Relaxed structures: In3Ga2Al3As8

In In3Ga2Al3As8, one As atom in 24 (site 4 of 8) was replaced by S or Se. All runs used one cell of 48 atoms, in which the atoms and the lattice relaxed.

S substituting for As (site 4 of 8) in In3Ga2Al3As8 (Cm), 1 in 24, relaxed in r2SCAN:
48
Lattice="0.0034 -7.162 0.0006 6.2041 3.5781 0.0005 -2.0656 1.1925 26.9413" pbc="T T T"
In 2.069 -3.583 0.183
In 0 0.002 0.182
In 4.139 -0.003 0.182
As 0.001 -4.774 1.184
As 2.068 -1.194 1.177
As 4.135 2.386 1.177
Al 0.002 -4.774 3.627
Al 2.069 -1.194 3.615
Al 4.136 2.385 3.615
As 0 -2.381 4.391
As 4.133 -2.391 4.392
As 2.071 1.191 4.391
Al -0.001 -2.379 6.85
Al 4.131 -2.392 6.85
Al 2.073 1.19 6.85
As 2.054 -3.589 7.612
As -0.002 0.017 7.612
As 4.149 -0.009 7.61
Ga 2.112 -3.563 10.063
Ga 0.005 -0.046 10.062
Ga 4.105 0.017 10.063
S 0.012 -4.78 10.81
As 2.069 -1.193 10.855
As 4.134 2.384 10.855
Ga 0.007 -4.777 13.268
Ga 2.071 -1.195 13.307
Ga 4.138 2.384 13.307
As 0.003 -2.397 14.012
As 4.148 -2.386 14.013
As 2.063 1.195 14.016
In 0.005 -2.403 16.664
In 4.154 -2.385 16.664
In 2.061 1.197 16.666
As 2.081 -3.579 17.655
As 0.003 -0.011 17.655
As 4.133 0.001 17.656
Al 2.076 -3.582 20.106
Al 0.003 -0.005 20.105
Al 4.139 -0.003 20.107
As 0.005 -4.776 20.85
As 2.071 -1.196 20.859
As 4.138 2.384 20.859
In 0.006 -4.777 23.502
In 2.073 -1.197 23.508
In 4.14 2.384 23.508
As 0.004 -2.391 24.501
As 4.142 -2.39 24.502
As 2.07 1.191 24.501

S substituting for As (site 4 of 8) in In3Ga2Al3As8 (Cm), 1 in 24, relaxed in PBEsol:
48
Lattice="0.0036 -7.1471 0.001 6.1916 3.5704 0.0011 -2.0581 1.1883 26.8728" pbc="T T T"
In 2.065 -3.576 0.177
In 0 0.002 0.176
In 4.131 -0.003 0.176
As 0.001 -4.764 1.175
As 2.065 -1.191 1.165
As 4.127 2.38 1.165
Al 0.003 -4.764 3.618
Al 2.066 -1.192 3.603
Al 4.128 2.38 3.603
As 0.001 -2.375 4.375
As 4.124 -2.387 4.376
As 2.068 1.188 4.375
Al 0 -2.372 6.833
Al 4.121 -2.388 6.834
Al 2.072 1.186 6.833
As 2.05 -3.582 7.593
As -0.001 0.019 7.592
As 4.142 -0.009 7.591
Ga 2.101 -3.561 10.042
Ga 0.006 -0.036 10.041
Ga 4.108 0.01 10.041
S 0.013 -4.77 10.783
As 2.067 -1.19 10.833
As 4.127 2.378 10.833
Ga 0.009 -4.768 13.236
Ga 2.068 -1.193 13.282
Ga 4.13 2.378 13.282
As 0.004 -2.393 13.981
As 4.14 -2.381 13.982
As 2.061 1.192 13.985
In 0.007 -2.402 16.623
In 4.149 -2.381 16.624
In 2.057 1.193 16.626
As 2.08 -3.572 17.61
As 0.005 -0.014 17.609
As 4.125 -0.001 17.611
Al 2.075 -3.577 20.06
Al 0.005 -0.007 20.059
Al 4.133 -0.005 20.062
As 0.008 -4.769 20.799
As 2.07 -1.196 20.81
As 4.132 2.377 20.81
In 0.01 -4.769 23.44
In 2.072 -1.197 23.448
In 4.135 2.376 23.448
As 0.007 -2.388 24.436
As 4.138 -2.387 24.437
As 2.069 1.187 24.435

Se substituting for As (site 4 of 8) in In3Ga2Al3As8 (Cm), 1 in 24, relaxed in r2SCAN:
48
Lattice="0.0026 -7.1751 0.0006 6.2151 3.5853 0.0006 -2.0685 1.1942 26.986" pbc="T T T"
In 2.073 -3.588 0.18
In 0 0 0.179
In 4.145 -0.002 0.179
As 0.001 -4.783 1.173
As 2.072 -1.196 1.17
As 4.142 2.39 1.17
Al 0.001 -4.783 3.615
Al 2.073 -1.196 3.61
Al 4.143 2.39 3.61
As 0 -2.389 4.38
As 4.143 -2.394 4.381
As 2.072 1.195 4.38
Al 0 -2.388 6.839
Al 4.141 -2.394 6.84
Al 2.074 1.194 6.84
As 2.067 -3.591 7.597
As -0.001 0.007 7.597
As 4.148 -0.004 7.596
Ga 2.175 -3.533 10.045
Ga 0.003 -0.115 10.045
Ga 4.053 0.051 10.046
Se 0.008 -4.787 10.819
As 2.073 -1.195 10.871
As 4.142 2.389 10.871
Ga 2.074 -1.198 13.335
Ga 4.145 2.389 13.335
Ga 0.006 -4.786 13.376
As 0.002 -2.391 14.063
As 4.145 -2.395 14.063
As 2.076 1.192 14.065
In 0.005 -2.398 16.716
In 4.152 -2.394 16.717
In 2.073 1.194 16.718
As 2.078 -3.589 17.703
As 0.003 -0.004 17.702
As 4.146 -0.003 17.703
Al 2.078 -3.59 20.154
Al 0.003 -0.003 20.153
Al 4.147 -0.003 20.155
As 0.005 -4.785 20.898
As 2.075 -1.198 20.902
As 4.146 2.389 20.902
In 0.006 -4.786 23.549
In 2.077 -1.199 23.552
In 4.148 2.388 23.552
As 0.004 -2.394 24.542
As 4.149 -2.395 24.542
As 2.075 1.193 24.541

Se substituting for As (site 4 of 8) in In3Ga2Al3As8 (Cm), 1 in 24, relaxed in PBEsol:
48
Lattice="0.0032 -7.1604 0.0011 6.2028 3.5775 0.0011 -2.0612 1.1901 26.9168" pbc="T T T"
In 2.07 -3.581 0.174
In 0 0 0.173
In 4.138 -0.003 0.173
As 0.002 -4.773 1.162
As 2.069 -1.193 1.159
As 4.134 2.385 1.159
Al 0.002 -4.773 3.604
Al 2.069 -1.194 3.598
Al 4.136 2.385 3.598
As 0.001 -2.383 4.363
As 4.135 -2.389 4.364
As 2.069 1.192 4.363
Al 0 -2.38 6.821
Al 4.132 -2.39 6.822
Al 2.072 1.19 6.822
As 2.062 -3.584 7.577
As -0.001 0.009 7.576
As 4.142 -0.004 7.576
Ga 2.166 -3.531 10.023
Ga 0.004 -0.108 10.022
Ga 4.055 0.045 10.023
Se 0.011 -4.778 10.794
As 2.071 -1.192 10.85
As 4.135 2.383 10.85
Ga 0.008 -4.777 13.346
Ga 2.072 -1.196 13.31
Ga 4.138 2.383 13.31
As 0.004 -2.386 14.032
As 4.138 -2.391 14.034
As 2.074 1.189 14.035
In 0.007 -2.395 16.676
In 4.147 -2.391 16.677
In 2.071 1.19 16.677
As 2.077 -3.584 17.657
As 0.005 -0.006 17.656
As 4.14 -0.004 17.658
Al 2.077 -3.584 20.108
Al 0.006 -0.006 20.107
Al 4.141 -0.005 20.109
As 0.008 -4.778 20.847
As 2.074 -1.198 20.852
As 4.14 2.382 20.852
In 0.01 -4.778 23.488
In 2.076 -1.199 23.492
In 4.143 2.38 23.492
As 0.007 -2.392 24.476
As 4.145 -2.392 24.477
As 2.074 1.189 24.475
